Relaxed structures: CrTaN2

In CrTaN2, the spins of the Cr atoms were started parallel, alternating in sign from one plane of Cr to the next, or absent. Indices refer to the conventional cell of the ordered crystal (P4/mmm). On the cubic axes of the simpler crystal in which Cr and Ta aren't told apart, (001) is of the type {100}, (100) is of the type {110} and (110) is of the type {100}. The atoms, the lattice and the sizes of the moments relaxed in each state.

CrTaN2 (P4/mmm), spins ferromagnetic, unstable to distortion according to a learned potential, relaxed in PBE (VASP):
{"group": "P4/mmm", "cell": {"a": 3.064, "c": 4.264}, "sites": [["Cr", "1a", 0, 0, 0], ["N", "1b", 0, 0, 0.5], ["N", "1c", 0.5, 0.5, 0], ["Ta", "1d", 0.5, 0.5, 0.5]]}

CrTaN2 (P4/mmm), spins ferromagnetic, unstable to distortion according to a learned potential, relaxed in LDA (SIESTA):
{"group": "P4/mmm", "cell": {"a": 3.005, "c": 4.192}, "sites": [["Cr", "1a", 0, 0, 0], ["N", "1b", 0, 0, 0.5], ["N", "1c", 0.5, 0.5, 0], ["Ta", "1d", 0.5, 0.5, 0.5]]}

CrTaN2 (P4/mmm), spins alternating (001) planes, relaxed in PBE (VASP):
{"group": "P4/mmm", "cell": {"a": 3.065, "c": 4.257}, "sites": [["Cr", "1a", 0, 0, 0], ["N", "1b", 0, 0, 0.5], ["N", "1c", 0.5, 0.5, 0], ["Ta", "1d", 0.5, 0.5, 0.5]]}

CrTaN2 (started in P4/mmm), spins alternating (100) planes, relaxed in PBE (VASP):
{"group": "Pmmm", "cell": {"a": 3.035, "b": 3.08, "c": 4.272}, "sites": [["Cr", "1a", 0, 0, 0], ["N", "1c", 0, 0, 0.5], ["N", "1f", 0.5, 0.5, 0], ["Ta", "1h", 0.5, 0.5, 0.5]]}

CrTaN2 (P4/mmm), spins alternating (110) planes, relaxed in PBE (VASP):
{"group": "P4/mmm", "cell": {"a": 3.063, "c": 4.276}, "sites": [["Cr", "1a", 0, 0, 0], ["N", "1b", 0, 0, 0.5], ["N", "1c", 0.5, 0.5, 0], ["Ta", "1d", 0.5, 0.5, 0.5]]}

CrTaN2 (P4/mmm), no spin, relaxed in PBE (VASP):
{"group": "P4/mmm", "cell": {"a": 3.033, "c": 4.238}, "sites": [["Cr", "1a", 0, 0, 0], ["N", "1b", 0, 0, 0.5], ["N", "1c", 0.5, 0.5, 0], ["Ta", "1d", 0.5, 0.5, 0.5]]}

CrTaN2 (P4/mmm), no spin, relaxed in LDA (SIESTA):
{"group": "P4/mmm", "cell": {"a": 2.982, "c": 4.175}, "sites": [["Cr", "1a", 0, 0, 0], ["N", "1b", 0, 0, 0.5], ["N", "1c", 0.5, 0.5, 0], ["Ta", "1d", 0.5, 0.5, 0.5]]}
